Relaxed structures: MnCu14Zn

One point defect at a time was put into MnCu14Zn: Cu vacancy (site 2 of 7); Cu vacancy (site 6 of 7). The perfect cell has 48 atoms. Its lattice was held, and the atoms relaxed.

MnCu14Zn (Amm2), spin-polarized, relaxed in r2SCAN:
{"group": "Amm2", "cell": {"a": 8.308, "b": 5.143, "c": 8.834}, "sites": [["Cu", "2b", 0.5, 0, 0.3356], ["Cu", "2b", 0.5, 0, 0.8345], ["Cu", "4c", 0.2496, 0, 0.668], ["Cu", "4c", 0.254, 0, 0.1683], ["Cu", "4d", 0, 0.2494, 0.2505], ["Cu", "4e", 0.5, 0.2486, 0.5856], ["Cu", "8f", 0.2546, 0.25, 0.9168], ["Mn", "2a", 0, 0, 0.0003], ["Zn", "2a", 0, 0, 0.4989]]}

MnCu14Zn (Amm2), spin-polarized, relaxed in PBEsol:
{"group": "Amm2", "cell": {"a": 8.266, "b": 5.104, "c": 8.788}, "sites": [["Cu", "2b", 0.5, 0, 0.3352], ["Cu", "2b", 0.5, 0, 0.8341], ["Cu", "4c", 0.2499, 0, 0.6678], ["Cu", "4c", 0.2526, 0, 0.1678], ["Cu", "4d", 0, 0.2498, 0.2509], ["Cu", "4e", 0.5, 0.2489, 0.5851], ["Cu", "8f", 0.2533, 0.2491, 0.917], ["Mn", "2a", 0, 0, 0.001], ["Zn", "2a", 0, 0, 0.4995]]}

A neutral Cu vacancy (site 2 of 7) in MnCu14Zn (Amm2), 48-atom cell, spin-polarized, relaxed in r2SCAN:
{"group": "Amm2", "cell": {"a": 8.308, "b": 15.43, "c": 8.834}, "sites": [["Cu", "2b", 0.5, 0, 0.8346], ["Cu", "4c", 0.2501, 0, 0.6671], ["Cu", "4c", 0.2571, 0, 0.1701], ["Cu", "4d", 0, 0.0829, 0.2508], ["Cu", "4d", 0, 0.0835, 0.7512], ["Cu", "4d", 0, 0.2495, 0.7499], ["Cu", "4e", 0.5, 0.0824, 0.5841], ["Cu", "4e", 0.5, 0.0834, 0.0871], ["Cu", "4e", 0.5, 0.1663, 0.3346], ["Cu", "4e", 0.5, 0.1665, 0.8356], ["Cu", "4e", 0.5, 0.2495, 0.0856], ["Cu", "8f", 0.2501, 0.1662, 0.1685], ["Cu", "8f", 0.2542, 0.1663, 0.6677], ["Cu", "8f", 0.2547, 0.2497, 0.4164], ["Cu", "8f", 0.2548, 0.0833, 0.9175], ["Cu", "8f", 0.2583, 0.0822, 0.4157], ["Mn", "2a", 0, 0, 0.0014], ["Mn", "4d", 0, 0.1661, 0.4996], ["Zn", "2a", 0, 0, 0.499], ["Zn", "4d", 0, 0.1671, 0.9989]]}

A neutral Cu vacancy (site 2 of 7) in MnCu14Zn (Amm2), 48-atom cell, spin-polarized, relaxed in PBEsol:
{"group": "Amm2", "cell": {"a": 8.266, "b": 15.313, "c": 8.788}, "sites": [["Cu", "2b", 0.5, 0, 0.8341], ["Cu", "4c", 0.2503, 0, 0.6671], ["Cu", "4c", 0.2557, 0, 0.1697], ["Cu", "4d", 0, 0.0831, 0.2513], ["Cu", "4d", 0, 0.0833, 0.7517], ["Cu", "4d", 0, 0.2496, 0.7505], ["Cu", "4e", 0.5, 0.0823, 0.5832], ["Cu", "4e", 0.5, 0.0832, 0.0868], ["Cu", "4e", 0.5, 0.1659, 0.334], ["Cu", "4e", 0.5, 0.1665, 0.835], ["Cu", "4e", 0.5, 0.2496, 0.0851], ["Cu", "8f", 0.2503, 0.1662, 0.1682], ["Cu", "8f", 0.2529, 0.1663, 0.6673], ["Cu", "8f", 0.2535, 0.2493, 0.4165], ["Cu", "8f", 0.2536, 0.083, 0.9178], ["Cu", "8f", 0.2569, 0.0825, 0.4159], ["Mn", "2a", 0, 0, 0.0021], ["Mn", "4d", 0, 0.1661, 0.5005], ["Zn", "2a", 0, 0, 0.4998], ["Zn", "4d", 0, 0.167, 0.9995]]}

A neutral Cu vacancy (site 6 of 7) in MnCu14Zn (Amm2), 48-atom cell, spin-polarized, relaxed in r2SCAN:
47
Lattice="8.3075 0 0 0 0 8.8342 0 -7.7152 -4.4171" pbc="T T T"
Mn 0 -7.713 -4.408
Cu 4.154 -6.427 -3.663
Cu 2.075 -5.137 -2.937
Cu 6.233 -5.137 -2.937
Cu 0 -6.426 -2.204
Cu 0 -3.85 -2.205
Cu 4.154 -5.146 -1.461
Cu 4.154 -2.568 -1.464
Cu 2.119 -6.434 -0.732
Cu 6.189 -6.434 -0.732
Cu 2.117 -3.85 -0.742
Cu 6.19 -3.85 -0.742
Zn 0 -7.714 -0.009
Mn 0 -5.137 -0.001
Zn 0 -2.568 -0.003
Cu 4.154 -6.456 0.755
Cu 4.154 -3.852 0.758
Cu 4.154 -1.293 0.755
Cu 2.113 -5.151 1.483
Cu 6.194 -5.151 1.483
Cu 2.075 -2.573 1.492
Cu 6.232 -2.573 1.492
Cu 2.112 -0.002 1.496
Cu 6.196 -0.002 1.496
Cu 0 -6.424 2.213
Cu 0 -3.867 2.214
Cu 0 -1.281 2.215
Cu 4.154 -5.147 2.963
Cu 4.154 -2.564 2.968
Cu 4.154 -0.01 2.978
Cu 2.119 -6.437 3.678
Cu 6.188 -6.437 3.678
Cu 2.12 -3.85 3.686
Cu 6.187 -3.85 3.686
Cu 2.138 -1.285 3.701
Cu 6.169 -1.285 3.701
Zn 0 -5.142 4.402
Mn 0 -2.568 4.421
Cu 4.154 -3.861 5.175
Cu 2.136 -2.552 5.892
Cu 6.171 -2.552 5.892
Cu 2.089 -0.011 5.893
Cu 6.218 -0.011 5.893
Cu 0 -1.287 6.629
Cu 4.154 -0.016 7.351
Cu 2.118 -1.286 8.093
Cu 6.189 -1.286 8.093

A neutral Cu vacancy (site 6 of 7) in MnCu14Zn (Amm2), 48-atom cell, spin-polarized, relaxed in PBEsol:
47
Lattice="8.2662 0 0 0 0 8.7877 0 -7.6567 -4.3938" pbc="T T T"
Mn 0 -7.655 -4.376
Cu 4.133 -6.378 -3.648
Cu 2.068 -5.098 -2.924
Cu 6.199 -5.098 -2.924
Cu 0 -6.374 -2.187
Cu 0 -3.822 -2.189
Cu 4.133 -5.106 -1.458
Cu 2.098 -6.38 -0.728
Cu 6.169 -6.38 -0.728
Cu 2.096 -3.825 -0.737
Cu 6.17 -3.825 -0.737
Zn 0 -7.656 -0.002
Mn 0 -5.098 0.007
Zn 0 -2.547 0.003
Cu 4.133 -6.409 0.744
Cu 4.133 -3.824 0.748
Cu 4.133 -1.282 0.747
Cu 2.092 -5.112 1.47
Cu 6.174 -5.112 1.47
Cu 2.068 -2.553 1.482
Cu 6.199 -2.553 1.482
Cu 2.09 -0.002 1.484
Cu 6.176 -0.002 1.484
Cu 0 -6.38 2.206
Cu 0 -3.835 2.207
Cu 0 -1.274 2.21
Cu 4.133 -5.109 2.942
Cu 4.133 -2.544 2.95
Cu 4.133 -0.011 2.961
Cu 2.098 -6.393 3.66
Cu 6.168 -6.393 3.66
Cu 2.098 -3.818 3.667
Cu 6.168 -3.818 3.667
Cu 2.119 -1.279 3.683
Cu 6.147 -1.279 3.683
Zn 0 -5.103 4.386
Mn 0 -2.549 4.405
Cu 4.133 -3.824 5.141
Cu 2.114 -2.534 5.858
Cu 6.153 -2.534 5.858
Cu 2.085 -0.013 5.859
Cu 6.181 -0.013 5.859
Cu 0 -1.275 6.599
Cu 4.133 -2.546 7.324
Cu 4.133 -0.017 7.307
Cu 2.097 -1.272 8.053
Cu 6.169 -1.272 8.053
